Relaxed structures: La2O2S

One point defect at a time was put into La2O2S: O vacancy; La vacancy. The perfect cell has 30 atoms. Its lattice was held, and the atoms relaxed.

A neutral O vacancy in La2O2S (P-3m1), 30-atom cell, relaxed in PBEsol (Quantum ESPRESSO):
{"group": "P31m", "cell": {"a": 6.963, "c": 13.752}, "sites": [["La", "1a", 0, 0, 0.3893], ["La", "1a", 0, 0, 0.8825], ["La", "2b", "1/3", "2/3", 0.3887], ["La", "2b", "1/3", "2/3", 0.8904], ["La", "3c", 0, 0.3335, 0.6091], ["La", "3c", 0, 0.3473, 0.1117], ["O", "1a", 0, 0, 0.5649], ["O", "2b", "1/3", "2/3", 0.0632], ["O", "2b", "1/3", "2/3", 0.5643], ["O", "3c", 0, 0.3266, 0.9384], ["O", "3c", 0, 0.3334, 0.4359], ["S", "3c", 0, 0.6637, 0.7505], ["S", "3c", 0, 0.6701, 0.2497]]}
